Relaxed structures: CdIn2Te2Se2

In CdIn2Te2Se2, every In atom was replaced by Al, Ga or Bi. Each began in the structure of CdIn2Te2Se2, and the atoms and the lattice relaxed within its symmetry.

CdIn2Te2Se2 (C2), relaxed in HSE06 (our DFT code):
{"group": "C2", "cell": {"a": 8.622, "b": 12.032, "c": 6.168, "beta": 133.61}, "sites": [["Cd", "2a", 0, 0.9894, 0], ["In", "2a", 0, 0.4911, 0], ["In", "2b", 0, 0.2524, 0.5], ["Se", "4c", 0.2481, 0.3614, 0.0081], ["Te", "4c", 0.2216, 0.632, 0.4961]]}

CdIn2Te2Se2 (C2), relaxed in LDA (CP2K):
{"group": "C2", "cell": {"a": 8.441, "b": 11.753, "c": 6.024, "beta": 134.01}, "sites": [["Cd", "2a", 0, 0.9887, 0], ["In", "2a", 0, 0.4909, 0], ["In", "2b", 0, 0.2519, 0.5], ["Se", "4c", 0.2384, 0.8572, 0.9684], ["Te", "4c", 0.2127, 0.6369, 0.4991]]}

CdAl2Te2Se2 (C2), relaxed in HSE06 (our DFT code):
{"group": "C2", "cell": {"a": 8.41, "b": 11.252, "c": 6.003, "beta": 133.16}, "sites": [["Al", "2a", 0, 0.4876, 0], ["Al", "2b", 0, 0.2553, 0.5], ["Cd", "2a", 0, 0.9914, 0], ["Se", "4c", 0.2206, 0.3603, 0.9792], ["Te", "4c", 0.2216, 0.6325, 0.4692]]}

CdAl2Te2Se2 (C2), relaxed in r2SCAN (our DFT code):
{"group": "C2", "cell": {"a": 8.419, "b": 11.24, "c": 6.005, "beta": 133.24}, "sites": [["Al", "2a", 0, 0.4873, 0], ["Al", "2b", 0, 0.2554, 0.5], ["Cd", "2a", 0, 0.9912, 0], ["Se", "4c", 0.2212, 0.3601, 0.9804], ["Te", "4c", 0.2213, 0.6328, 0.4697]]}

CdBi2Te2Se2 (C2), relaxed in r2SCAN (our DFT code):
{"group": "C2", "cell": {"a": 8.72, "b": 9.111, "c": 7.132, "beta": 127.56}, "sites": [["Bi", "2a", 0, 0.4479, 0], ["Bi", "2b", 0, 0.708, 0.5], ["Cd", "2a", 0, 0.9589, 0], ["Se", "4c", 0.2417, 0.8865, 0.4834], ["Te", "4c", 0.2287, 0.166, 0.9498]]}

CdBi2Te2Se2 (C2), relaxed in LDA (CP2K):
{"group": "C2", "cell": {"a": 8.514, "b": 8.836, "c": 6.977, "beta": 127.45}, "sites": [["Bi", "2a", 0, 0.5503, 0], ["Bi", "2b", 0, 0.7989, 0.5], ["Cd", "2a", 0, 0.0407, 0], ["Se", "4c", 0.2281, 0.1201, 0.4813], ["Te", "4c", 0.2186, 0.3251, 0.9394]]}

CdBi2Te2Se2 (C2), held on the lattice of CdIn2Te2Se2, relaxed in HSE06 (our DFT code):
{"group": "C2", "cell": {"a": 8.622, "b": 12.033, "c": 6.168, "beta": 133.61}, "sites": [["Bi", "2a", 0, 0.4875, 0], ["Bi", "2b", 0, 0.2625, 0.5], ["Cd", "2a", 0, 0.9862, 0], ["Se", "4c", 0.1947, 0.8535, 0.9099], ["Te", "4c", 0.2184, 0.6384, 0.5283]]}

CdBi2Te2Se2 (C2), held on the lattice of CdIn2Te2Se2, relaxed in PBEsol (our DFT code):
{"group": "C2", "cell": {"a": 8.493, "b": 11.851, "c": 6.067, "beta": 133.84}, "sites": [["Bi", "2a", 0, 0.4859, 0], ["Bi", "2b", 0, 0.2654, 0.5], ["Cd", "2a", 0, 0.9858, 0], ["Se", "4c", 0.1814, 0.8497, 0.8889], ["Te", "4c", 0.2117, 0.6416, 0.53]]}

CdBi2Te2Se2 (C2), held on the lattice of CdIn2Te2Se2, relaxed in r2SCAN (our DFT code):
{"group": "C2", "cell": {"a": 8.63, "b": 12.007, "c": 6.166, "beta": 133.76}, "sites": [["Bi", "2a", 0, 0.4862, 0], ["Bi", "2b", 0, 0.2635, 0.5], ["Cd", "2a", 0, 0.9866, 0], ["Se", "4c", 0.1903, 0.8533, 0.9056], ["Te", "4c", 0.2177, 0.6385, 0.5278]]}
